Relaxed structures: MgZn4O5

Biaxial strain was applied to MgZn4O5 in the (001) plane. Positive strain is tensile. Indices refer to the conventional cell of the ordered crystal (Immm). On the cubic axes of the simpler crystal in which Mg and Zn aren't told apart, (001) is of the type {110}. The atoms and the rest of the lattice relaxed, so that the only stress is the imposed one.

MgZn4O5 (Immm), relaxed in r2SCAN (VASP):
{"group": "Immm", "cell": {"a": 3.016, "b": 4.261, "c": 15.067}, "sites": [["Mg", "2a", 0, 0, 0], ["O", "2d", 0, 0.5, 0], ["O", "4j", 0, 0.5, 0.2003], ["O", "4j", 0, 0.5, 0.4027], ["Zn", "4i", 0, 0, 0.1989], ["Zn", "4i", 0, 0, 0.4002]]}

MgZn4O5 (Immm), relaxed in PBEsol (VASP):
{"group": "Immm", "cell": {"a": 3.017, "b": 4.261, "c": 15.057}, "sites": [["Mg", "2a", 0, 0, 0], ["O", "2d", 0, 0.5, 0], ["O", "4j", 0, 0.5, 0.2003], ["O", "4j", 0, 0.5, 0.4023], ["Zn", "4i", 0, 0, 0.1989], ["Zn", "4i", 0, 0, 0.3999]]}

MgZn4O5 (Immm), -1% biaxial strain in the (001) plane, relaxed in r2SCAN (VASP):
{"group": "Immm", "cell": {"a": 2.985, "b": 4.218, "c": 15.19}, "sites": [["Mg", "2a", 0, 0, 0], ["O", "2d", 0, 0.5, 0], ["O", "4j", 0, 0.5, 0.2003], ["O", "4j", 0, 0.5, 0.403], ["Zn", "4i", 0, 0, 0.1988], ["Zn", "4i", 0, 0, 0.4003]]}

MgZn4O5 (Immm), -1% biaxial strain in the (001) plane, relaxed in PBEsol (VASP):
{"group": "Immm", "cell": {"a": 2.987, "b": 4.219, "c": 15.189}, "sites": [["Mg", "2a", 0, 0, 0], ["O", "2d", 0, 0.5, 0], ["O", "4j", 0, 0.5, 0.2003], ["O", "4j", 0, 0.5, 0.4025], ["Zn", "4i", 0, 0, 0.1988], ["Zn", "4i", 0, 0, 0.4]]}

MgZn4O5 (Immm), +1% biaxial strain in the (001) plane, relaxed in r2SCAN (VASP):
{"group": "Immm", "cell": {"a": 3.046, "b": 4.303, "c": 14.953}, "sites": [["Mg", "2a", 0, 0, 0], ["O", "2d", 0, 0.5, 0], ["O", "4j", 0, 0.5, 0.2003], ["O", "4j", 0, 0.5, 0.4025], ["Zn", "4i", 0, 0, 0.199], ["Zn", "4i", 0, 0, 0.4001]]}

MgZn4O5 (Immm), +1% biaxial strain in the (001) plane, relaxed in PBEsol (VASP):
{"group": "Immm", "cell": {"a": 3.047, "b": 4.304, "c": 14.935}, "sites": [["Mg", "2a", 0, 0, 0], ["O", "2d", 0, 0.5, 0], ["O", "4j", 0, 0.5, 0.2003], ["O", "4j", 0, 0.5, 0.402], ["Zn", "4i", 0, 0, 0.199], ["Zn", "4i", 0, 0, 0.3998]]}

MgZn4O5 (Immm), +2% biaxial strain in the (001) plane, relaxed in r2SCAN (VASP):
{"group": "Immm", "cell": {"a": 3.076, "b": 4.346, "c": 14.846}, "sites": [["Mg", "2a", 0, 0, 0], ["O", "2d", 0, 0.5, 0], ["O", "4j", 0, 0.5, 0.2003], ["O", "4j", 0, 0.5, 0.4022], ["Zn", "4i", 0, 0, 0.1991], ["Zn", "4i", 0, 0, 0.4]]}

MgZn4O5 (Immm), +2% biaxial strain in the (001) plane, relaxed in PBEsol (VASP):
{"group": "Immm", "cell": {"a": 3.077, "b": 4.346, "c": 14.822}, "sites": [["Mg", "2a", 0, 0, 0], ["O", "2d", 0, 0.5, 0], ["O", "4j", 0, 0.5, 0.2003], ["O", "4j", 0, 0.5, 0.4018], ["Zn", "4i", 0, 0, 0.1991], ["Zn", "4i", 0, 0, 0.3997]]}

MgZn4O5 (Immm), +2% biaxial strain in the (001) plane, other dimensions held, relaxed in r2SCAN (VASP):
{"group": "Immm", "cell": {"a": 3.076, "b": 4.346, "c": 15.067}, "sites": [["Mg", "2a", 0, 0, 0], ["O", "2d", 0, 0.5, 0], ["O", "4j", 0, 0.5, 0.2002], ["O", "4j", 0, 0.5, 0.4023], ["Zn", "4i", 0, 0, 0.199], ["Zn", "4i", 0, 0, 0.4001]]}

MgZn4O5 (Immm), +2% biaxial strain in the (001) plane, other dimensions held, relaxed in PBEsol (VASP):
{"group": "Immm", "cell": {"a": 3.077, "b": 4.346, "c": 15.057}, "sites": [["Mg", "2a", 0, 0, 0], ["O", "2d", 0, 0.5, 0], ["O", "4j", 0, 0.5, 0.2002], ["O", "4j", 0, 0.5, 0.4018], ["Zn", "4i", 0, 0, 0.1991], ["Zn", "4i", 0, 0, 0.3997]]}
